Relaxed structures: W2Mo2Se3Te5

The amount of As in W2Mo2Se3Te5 was varied, by putting it in place of one Te atom (site 4 of 5) in cells of 36 and 12 atoms. In each cell the atoms and the lattice relaxed.

As substituting for Te (site 4 of 5) in W2Mo2Se3Te5 (P3m1), 6.67% As, spin-polarized, relaxed in rev-vdW-DF2 (VASP):
{"group": "P31m", "cell": {"a": 5.96, "c": 27.071}, "sites": [["As", "1a", 0, 0, 0.4337], ["Mo", "1a", 0, 0, 0.6251], ["Mo", "2b", "1/3", "2/3", 0.6245], ["Mo", "3c", 0, 0.6751, 0.3723], ["Se", "1a", 0, 0, 0.311], ["Se", "1a", 0, 0, 0.8145], ["Se", "1a", 0, 0, 0.9356], ["Se", "2b", "1/3", "2/3", 0.3134], ["Se", "2b", "1/3", "2/3", 0.8145], ["Se", "2b", "1/3", "2/3", 0.9356], ["Te", "2b", "1/3", "2/3", 0.4397], ["Te", "3c", 0, 0.666, 0.6931], ["Te", "3c", 0, 0.6664, 0.1948], ["Te", "3c", 0, 0.6668, 0.0572], ["Te", "3c", 0, 0.6689, 0.5564], ["W", "1a", 0, 0, 0.126], ["W", "2b", "1/3", "2/3", 0.1259], ["W", "3c", 0, 0.6667, 0.875]]}
